Relaxed structures: Nd2MnIr4As3

In Nd2MnIr4As3, every Nd atom was replaced by Ce, Pr or Gd. Each began in the structure of Nd2MnIr4As3, and the atoms and the lattice relaxed within its symmetry.

Nd2MnIr4As3 (P-4m2), spin-polarized, relaxed in r2SCAN (VASP):
{"group": "P-4m2", "cell": {"a": 4.155, "c": 10.51}, "sites": [["As", "1b", 0.5, 0.5, 0], ["As", "2g", 0, 0.5, 0.6349], ["Ir", "1c", 0.5, 0.5, 0.5], ["Ir", "1d", 0, 0, 0.5], ["Ir", "2g", 0, 0.5, 0.8635], ["Mn", "1a", 0, 0, 0], ["Nd", "2g", 0, 0.5, 0.2487]]}

Nd2MnIr4As3 (P-4m2), spin-polarized, relaxed in HSE06 (our DFT code):
{"group": "P-4m2", "cell": {"a": 4.121, "c": 10.586}, "sites": [["As", "1b", 0.5, 0.5, 0], ["As", "2g", 0, 0.5, 0.6343], ["Ir", "1c", 0.5, 0.5, 0.5], ["Ir", "1d", 0, 0, 0.5], ["Ir", "2g", 0, 0.5, 0.8598], ["Mn", "1a", 0, 0, 0], ["Nd", "2g", 0, 0.5, 0.2535]]}

Gd2MnIr4As3 (P-4m2), spin-polarized, relaxed in r2SCAN (our DFT code):
{"group": "P-4m2", "cell": {"a": 4.107, "c": 10.513}, "sites": [["As", "1b", 0.5, 0.5, 0], ["As", "2g", 0, 0.5, 0.6366], ["Gd", "2g", 0, 0.5, 0.2526], ["Ir", "1c", 0.5, 0.5, 0.5], ["Ir", "1d", 0, 0, 0.5], ["Ir", "2g", 0, 0.5, 0.8624], ["Mn", "1a", 0, 0, 0]]}
